Relaxed structures: MoP

In MoP, every Mo atom was replaced by Fe, Ni or Ta. Each began in the structure of MoP, and the atoms and the lattice relaxed within its symmetry.

MoP (Cmcm), relaxed in AM05 (VASP):
{"group": "Cmcm", "cell": {"a": 3.096, "b": 8.507, "c": 4.124}, "sites": [["Mo", "4c", 0, 0.128, 0.25], ["P", "4c", 0, 0.4077, 0.25]]}

MoP (Cmcm), relaxed in OFR2 (VASP):
{"group": "Cmcm", "cell": {"a": 3.125, "b": 8.538, "c": 4.183}, "sites": [["Mo", "4c", 0, 0.1236, 0.25], ["P", "4c", 0, 0.4043, 0.25]]}

FeP (Cmcm), unstable to distortion according to a learned potential, relaxed in r2SCAN (our DFT code):
{"group": "Cmcm", "cell": {"a": 2.697, "b": 8.514, "c": 3.801}, "sites": [["Fe", "4c", 0, 0.0944, 0.25], ["P", "4c", 0, 0.37, 0.25]]}

FeP (Cmcm), unstable to distortion according to a learned potential, relaxed in PBEsol (our DFT code):
{"group": "Cmcm", "cell": {"a": 2.682, "b": 8.515, "c": 3.759}, "sites": [["Fe", "4c", 0, 0.0936, 0.25], ["P", "4c", 0, 0.3646, 0.25]]}

FeP (Cmcm), unstable to distortion according to a learned potential, relaxed in AM05 (VASP):
{"group": "Cmcm", "cell": {"a": 2.672, "b": 8.484, "c": 3.764}, "sites": [["Fe", "4c", 0, 0.0941, 0.25], ["P", "4c", 0, 0.3662, 0.25]]}

FeP (Cmcm), unstable to distortion according to a learned potential, relaxed in r2SCAN+SOC (our DFT code):
{"group": "Cmcm", "cell": {"a": 2.697, "b": 8.51, "c": 3.803}, "sites": [["Fe", "4c", 0, 0.0944, 0.25], ["P", "4c", 0, 0.3703, 0.25]]}

FeP (Cmcm), unstable to distortion according to a learned potential, relaxed in OFR2 (VASP):
{"group": "Cmcm", "cell": {"a": 2.702, "b": 8.556, "c": 3.776}, "sites": [["Fe", "4c", 0, 0.0938, 0.25], ["P", "4c", 0, 0.3664, 0.25]]}

NiP (Cmcm), unstable to distortion according to a learned potential, relaxed in AM05 (VASP):
{"group": "Cmcm", "cell": {"a": 3.206, "b": 9.409, "c": 3.108}, "sites": [["Ni", "4c", 0, 0.1034, 0.75], ["P", "4c", 0, 0.3435, 0.75]]}

NiP (Cmcm), unstable to distortion according to a learned potential, relaxed in r2SCAN+SOC (our DFT code):
{"group": "Cmcm", "cell": {"a": 3.252, "b": 9.59, "c": 3.114}, "sites": [["Ni", "4c", 0, 0.1069, 0.75], ["P", "4c", 0, 0.3436, 0.75]]}

NiP (Cmcm), unstable to distortion according to a learned potential, relaxed in OFR2 (VASP):
{"group": "Cmcm", "cell": {"a": 3.244, "b": 9.499, "c": 3.131}, "sites": [["Ni", "4c", 0, 0.1058, 0.75], ["P", "4c", 0, 0.3451, 0.75]]}

NiP (Cmcm), unstable to distortion according to a learned potential, relaxed in HSE06 (our DFT code):
{"group": "Cmcm", "cell": {"a": 3.228, "b": 9.656, "c": 3.079}, "sites": [["Ni", "4c", 0, 0.108, 0.75], ["P", "4c", 0, 0.3419, 0.75]]}

TaP (Cmcm), relaxed in r2SCAN (our DFT code):
{"group": "Cmcm", "cell": {"a": 3.187, "b": 8.912, "c": 4.334}, "sites": [["P", "4c", 0, 0.4005, 0.25], ["Ta", "4c", 0, 0.1175, 0.25]]}

TaP (Cmcm), relaxed in AM05 (VASP):
{"group": "Cmcm", "cell": {"a": 3.132, "b": 8.824, "c": 4.271}, "sites": [["P", "4c", 0, 0.4084, 0.25], ["Ta", "4c", 0, 0.1292, 0.25]]}

TaP (Cmcm), relaxed in r2SCAN+SOC (our DFT code):
{"group": "Cmcm", "cell": {"a": 3.187, "b": 8.912, "c": 4.339}, "sites": [["P", "4c", 0, 0.4, 0.25], ["Ta", "4c", 0, 0.1168, 0.25]]}

TaP (Cmcm), relaxed in OFR2 (VASP):
{"group": "Cmcm", "cell": {"a": 3.177, "b": 8.93, "c": 4.33}, "sites": [["P", "4c", 0, 0.3983, 0.25], ["Ta", "4c", 0, 0.1155, 0.25]]}

TaP (Cmcm), relaxed in HSE06 (our DFT code):
{"group": "Cmcm", "cell": {"a": 3.159, "b": 8.835, "c": 4.32}, "sites": [["P", "4c", 0, 0.4061, 0.25], ["Ta", "4c", 0, 0.1254, 0.25]]}

NiP (Cmcm), held on the lattice of MoP, relaxed in r2SCAN (our DFT code):
{"group": "Cmcm", "cell": {"a": 3.145, "b": 8.499, "c": 4.189}, "sites": [["Ni", "4c", 0, 0.0778, 0.25], ["P", "4c", 0, 0.3855, 0.25]]}

NiP (Cmcm), held on the lattice of MoP, relaxed in PBEsol (our DFT code):
{"group": "Cmcm", "cell": {"a": 3.105, "b": 8.517, "c": 4.141}, "sites": [["Ni", "4c", 0, 0.081, 0.25], ["P", "4c", 0, 0.3779, 0.25]]}

NiP (Cmcm), held on the lattice of MoP, relaxed in AM05 (VASP):
{"group": "Cmcm", "cell": {"a": 3.096, "b": 8.507, "c": 4.124}, "sites": [["Ni", "4c", 0, 0.0818, 0.25], ["P", "4c", 0, 0.3786, 0.25]]}

NiP (Cmcm), held on the lattice of MoP, relaxed in r2SCAN+SOC (our DFT code):
{"group": "Cmcm", "cell": {"a": 3.145, "b": 8.498, "c": 4.19}, "sites": [["Ni", "4c", 0, 0.0776, 0.25], ["P", "4c", 0, 0.3856, 0.25]]}

NiP (Cmcm), held on the lattice of MoP, relaxed in OFR2 (VASP):
{"group": "Cmcm", "cell": {"a": 3.124, "b": 8.541, "c": 4.183}, "sites": [["Ni", "4c", 0, 0.0778, 0.25], ["P", "4c", 0, 0.3809, 0.25]]}

NiP (Cmcm), held on the lattice of MoP, relaxed in HSE06 (our DFT code):
{"group": "Cmcm", "cell": {"a": 3.121, "b": 8.411, "c": 4.168}, "sites": [["Ni", "4c", 0, 0.078, 0.25], ["P", "4c", 0, 0.3888, 0.25]]}
